Crystal record: NbMo2ReS8 (P3m1)

NbMo2ReS8 was derived from WMo2ReS8 (P3m1; itself made from MoS2 by substitution) by replacing W by Nb.

Structure relaxed by PBE+D3(BJ) in the program GPAW.

Computing times, on virtual CPUs of a shared server
Method | k-points | One run
PBE+D3(BJ) (GPAW) | 13×13×2 | 3.4 min on 8 CPUs
One run is the wall time to compute the 12-atom cell from scratch, at fixed geometry with those k-points, plus any analysis of its bands, orbitals and charges, which differs between methods.

A machine-learned potential finds that this structure, once disturbed, distorts and gains at least 12 meV per atom. The density of states is a broadened average over interpolated bands, and can be 20% or more from the value at the Fermi level itself. The formation energy's elemental references include the S8 molecule.

The crystal is trigonal (P3m1). Its primitive cell in extended XYZ format, in Å:
12
Lattice="-1.5983 2.7684 0 -1.5983 -2.7684 0 0 0 23.6663" pbc="T T T"
S 0 0 7.346
S -1.598 0.923 4.46
S 0 0 10.445
S -1.598 0.923 1.359
S 0 0 19.138
S -1.598 0.923 16.474
S 0 0 22.168
S -1.598 0.923 13.274
Mo 0 0 2.907
Mo -1.598 0.923 8.894
Nb 0 0 14.868
Re -1.598 0.923 20.664

Property | PBE+D3(BJ)
Formation energy (eV/atom) | −0.904
Volume per atom (Å³) | 17.45
Density of states within 0.4 eV of E_F (states/eV per atom) | 0.39

It has no band gap in PBE+D3(BJ), and the states at the Fermi level are mainly Re d and Nb d.